Relaxed structures: NaSrVF6

One point defect at a time was put into NaSrVF6: V interstitial; Sr interstitial; H interstitial. The perfect cell has 27 atoms. Its lattice was held, and the atoms relaxed.

NaSrVF6 (P312), spin-polarized, relaxed in r2SCAN+D3(BJ)-ATM:
{"group": "P312", "cell": {"a": 5.504, "c": 5.045}, "sites": [["F", "6l", 0.0434, 0.374, 0.2177], ["Na", "1a", 0, 0, 0], ["Sr", "1f", "2/3", "1/3", 0.5], ["V", "1c", "1/3", "2/3", 0]]}

A neutral V interstitial in NaSrVF6 (P312), 27-atom cell, spin-polarized, relaxed in r2SCAN:
{"group": "R32", "cell": {"a": 9.551, "c": 15.219}, "sites": [["F", "18f", 0.0865, 0.2014, 0.5852], ["F", "18f", 0.0923, 0.2329, 0.9278], ["F", "18f", 0.0965, 0.5319, 0.9215], ["Na", "3a", 0, 0, 0], ["Na", "6c", 0, 0, 0.3095], ["Sr", "9e", 0, 0.6494, 0.5], ["V", "3b", 0, 0, 0.5], ["V", "9d", 0, 0.3407, 0]]}

A neutral V interstitial in NaSrVF6 (P312), 27-atom cell, spin-polarized, relaxed in PBEsol:
{"group": "R32", "cell": {"a": 9.533, "c": 15.207}, "sites": [["F", "18f", 0.086, 0.2013, 0.5845], ["F", "18f", 0.0937, 0.2361, 0.9279], ["F", "18f", 0.0948, 0.5321, 0.9217], ["Na", "3a", 0, 0, 0], ["Na", "6c", 0, 0, 0.309], ["Sr", "9e", 0, 0.6505, 0.5], ["V", "3b", 0, 0, 0.5], ["V", "9d", 0, 0.3421, 0]]}

A neutral V interstitial in NaSrVF6 (P312), 27-atom cell, spin-polarized, relaxed in r2SCAN+D3(BJ)-ATM:
{"group": "R32", "cell": {"a": 9.533, "c": 15.135}, "sites": [["F", "18f", 0.087, 0.2015, 0.5855], ["F", "18f", 0.0914, 0.2317, 0.9273], ["F", "18f", 0.0965, 0.5312, 0.9211], ["Na", "3a", 0, 0, 0], ["Na", "6c", 0, 0, 0.3089], ["Sr", "9e", 0, 0.6495, 0.5], ["V", "3b", 0, 0, 0.5], ["V", "9d", 0, 0.3401, 0]]}

A neutral Sr interstitial in NaSrVF6 (P312), 27-atom cell, spin-polarized, relaxed in r2SCAN:
28
Lattice="5.5142 0 -5.073 2.7571 4.7754 5.073 2.7571 -4.7754 5.073" pbc="T T T"
F 7.35 -3.083 -1.288
F 6.907 0.391 -1.196
F 2.478 0.004 -1.067
Na 4.913 -0.298 -0.623
V 5.733 -3.155 -0.017
V 8.035 1.531 0.019
F 6.229 -1.472 0.997
F 6.415 1.991 1.093
F 1.464 0.918 1.199
F 6.98 -4.119 1.298
F 4.037 0.49 1.266
F 8.339 0.094 1.469
Sr 5.195 3.87 1.813
Sr 8.611 -2.167 2.327
Sr 2.695 -1.112 2.555
Sr 6.089 0.255 2.803
F 4.696 -1.79 3.76
F 7.135 2.417 3.755
F 2.204 3.008 3.779
F 7.209 -2.861 3.993
F 4.158 0.883 4.117
F 7.929 -0.227 4.365
Na 2.983 4.682 4.841
V 5.6 -3.08 5.061
F 3.793 2.718 6.115
F 5.681 -1.437 6.248
Na 4.91 0.669 6.354
F 6.942 1.369 6.379

A neutral Sr interstitial in NaSrVF6 (P312), 27-atom cell, spin-polarized, relaxed in PBEsol:
28
Lattice="5.5039 0 -5.0692 2.752 4.7666 5.0692 2.752 -4.7666 5.0692" pbc="T T T"
F 7.297 -3.003 -1.195
F 6.896 0.382 -1.204
F 2.498 0.03 -1.112
Na 4.901 -0.295 -0.65
V 5.701 -3.127 0.035
V 8.017 1.517 0.013
F 6.227 -1.48 1.048
F 6.421 1.981 1.124
F 4.022 0.442 1.241
F 1.477 0.883 1.198
F 6.973 -4.09 1.313
F 8.351 0.073 1.444
Sr 5.205 3.872 1.777
Sr 8.597 -2.191 2.287
Sr 2.692 -1.134 2.565
Sr 6.085 0.254 2.784
F 4.689 -1.76 3.804
F 7.103 2.39 3.804
F 2.129 2.993 3.813
F 7.189 -2.781 3.985
F 4.132 0.907 4.044
F 7.873 -0.167 4.397
Na 2.969 4.696 4.796
V 5.599 -3.089 5.06
F 3.808 2.678 6.106
Na 4.937 0.614 6.17
F 5.706 -1.485 6.286
F 6.927 1.382 6.425

A neutral Sr interstitial in NaSrVF6 (P312), 27-atom cell, spin-polarized, relaxed in r2SCAN+D3(BJ)-ATM:
28
Lattice="5.5037 0 -5.0449 2.7519 4.7664 5.0449 2.7519 -4.7664 5.0449" pbc="T T T"
F 7.347 -3.097 -1.304
F 6.894 0.389 -1.188
F 2.477 -0.008 -1.053
Na 4.9 -0.299 -0.63
V 5.728 -3.153 -0.023
V 8.02 1.532 0.019
F 6.224 -1.469 0.986
F 6.398 1.988 1.08
F 1.464 0.91 1.2
F 6.97 -4.117 1.297
F 4.036 0.5 1.264
F 8.316 0.102 1.468
Sr 5.173 3.857 1.801
Sr 8.592 -2.158 2.305
Sr 2.692 -1.103 2.535
Sr 6.076 0.254 2.796
F 4.684 -1.792 3.725
F 7.126 2.412 3.721
F 2.212 3.002 3.743
F 7.196 -2.855 3.969
F 4.156 0.881 4.109
F 7.925 -0.238 4.338
Na 2.979 4.664 4.821
V 5.587 -3.072 5.031
F 3.774 2.725 6.086
F 5.652 -1.419 6.203
F 6.926 1.369 6.339
Na 4.892 0.684 6.38

A neutral H interstitial in NaSrVF6 (P312), 27-atom cell, spin-polarized, relaxed in r2SCAN:
28
Lattice="5.5142 0 -5.073 2.7571 4.7754 5.073 2.7571 -4.7754 5.073" pbc="T T T"
F 4.53 1.483 -1.25
F 7.526 2.977 -1.251
F 7.149 -3.163 -1.165
F 7.532 0.184 -1.199
F 4.77 -1.757 -1.094
F 2.017 0.095 -1.072
V 5.547 -3.155 0.002
Na 5.625 -0.031 -0.04
V 2.974 1.5 -0.04
F 6.692 1.572 1.015
F 6.393 -1.79 1.12
F 3.767 0.16 1.171
Sr 2.641 -1.582 2.359
Sr 5.603 3.165 2.497
Sr 8.233 -1.447 2.635
F 7.37 0.318 3.937
F 4.453 1.63 4.014
F 4.425 -1.762 4.127
H 3.886 -2.211 5.033
V 2.777 1.598 4.992
Na 5.551 0.05 5.156
F 3.767 -2.902 5.94
F 6.469 -1.745 6.066
F 9.115 0.153 6.053
F 3.438 3.059 6.13
F 3.585 0.215 6.159
F 6.727 1.594 6.245
Na 5.518 -0.008 9.984

A neutral H interstitial in NaSrVF6 (P312), 27-atom cell, spin-polarized, relaxed in PBEsol:
28
Lattice="5.5039 0 -5.0692 2.752 4.7666 5.0692 2.752 -4.7666 5.0692" pbc="T T T"
F 7.495 2.967 -1.264
F 7.509 0.188 -1.229
F 4.497 1.514 -1.22
F 7.145 -3.136 -1.149
F 4.75 -1.768 -1.098
F 2.039 0.123 -1.079
V 5.541 -3.146 0.02
Na 5.619 -0.033 -0.04
V 2.958 1.502 -0.04
F 6.687 1.586 1.019
F 6.372 -1.781 1.15
F 3.718 0.164 1.141
Sr 2.631 -1.582 2.366
Sr 5.6 3.155 2.495
Sr 8.217 -1.439 2.624
F 7.391 0.291 3.954
F 4.433 1.616 3.96
F 4.434 -1.773 4.116
H 3.879 -2.207 5.03
V 2.772 1.59 4.97
Na 5.548 0.065 5.153
F 3.781 -2.904 5.943
F 6.445 -1.778 6.07
F 3.565 0.196 6.139
F 9.101 0.169 6.099
F 3.472 3.036 6.105
F 6.71 1.607 6.254
Na 5.498 -0.021 9.976

A neutral H interstitial in NaSrVF6 (P312), 27-atom cell, spin-polarized, relaxed in r2SCAN+D3(BJ)-ATM:
28
Lattice="5.5037 0 -5.0449 2.7519 4.7664 5.0449 2.7519 -4.7664 5.0449" pbc="T T T"
F 4.52 1.463 -1.256
F 7.523 2.976 -1.256
F 7.135 -3.155 -1.163
F 7.518 0.186 -1.201
F 4.759 -1.748 -1.085
F 2.012 0.084 -1.056
V 5.534 -3.15 0.002
Na 5.619 -0.034 -0.039
V 2.97 1.496 -0.039
F 6.673 1.569 1.006
F 6.378 -1.789 1.122
F 3.773 0.169 1.177
Sr 2.636 -1.577 2.337
Sr 5.594 3.158 2.483
Sr 8.216 -1.445 2.63
F 7.343 0.329 3.902
F 4.452 1.632 3.999
F 4.418 -1.76 4.099
H 3.879 -2.207 5.006
V 2.771 1.598 4.964
Na 5.536 0.048 5.128
F 3.762 -2.897 5.912
F 6.465 -1.736 6.023
F 9.097 0.144 6.012
F 3.577 0.214 6.13
F 3.415 3.058 6.109
F 6.716 1.578 6.223
Na 5.507 -0.003 9.928
